Crystal record: CuAg6Sn2 (P-62m)

CuAg6Sn2 was derived from CuIn6Sb2 (P-62m) by replacing In by Ag, then replacing Sb by Sn.

The geometry is from r2SCAN (VASP, 500 eV cutoff) under symmetry constraints. Values from PBEsol (VASP) and SG4 (VASP) follow a separate relaxation.

Computing times, on virtual CPUs of a shared Intel Xeon server
Method | k-points | One run
r2SCAN (VASP) | 5×5×8 | not given
r2SCAN (GPAW) | 5×5×8 | 8.6 min on 8 CPUs
PBEsol (VASP) | 5×5×8 | not given
SG4 (VASP) | 5×5×8 | not given
One run is the wall time to compute the 9-atom cell from scratch, at fixed geometry with those k-points, plus any analysis of its bands, orbitals and charges, which differs between methods.

The cell's proportions changed by 45% as it relaxed. SG4 is a GGA for solids, built on the semiclassical atom's expansion to fourth order. The density of states is a broadened average over interpolated bands, and can be 20% or more from the value at the Fermi level itself. A review of the runs doubts the density of states from PBEsol (VASP), SG4 (VASP) and r2SCAN (VASP), as the k-mesh, or the interpolation on it, may be too coarse.

The crystal is hexagonal (P-62m). Its primitive cell in POSCAR format:
CuAg6Sn2
1.0
7.9768 0 0
-3.9884 6.9081 0
0 0 3.0213
Cu Ag Sn
1 6 2
Direct
0 0 0
0 0.6558 0
0.6558 0 0
0.3442 0.3442 0
0 0.2798 0.5
0.2798 0 0.5
0.7202 0.7202 0.5
0.6667 0.3333 0.5
0.3333 0.6667 0.5

In r2SCAN it is unstable against its elements.

Method | Formation energy (eV/atom) | Volume per atom (Å³) | Density of states at E_F (states/eV per atom)
r2SCAN | 0.096 | 18.50 | 0.23
PBEsol | 0.040 | 17.80 | 0.25
SG4 | 0.011 | 17.76 | 0.25

It has no band gap in r2SCAN. The machine-learned potential SevenNet-0 has no result, as it relaxes the parent to another structure.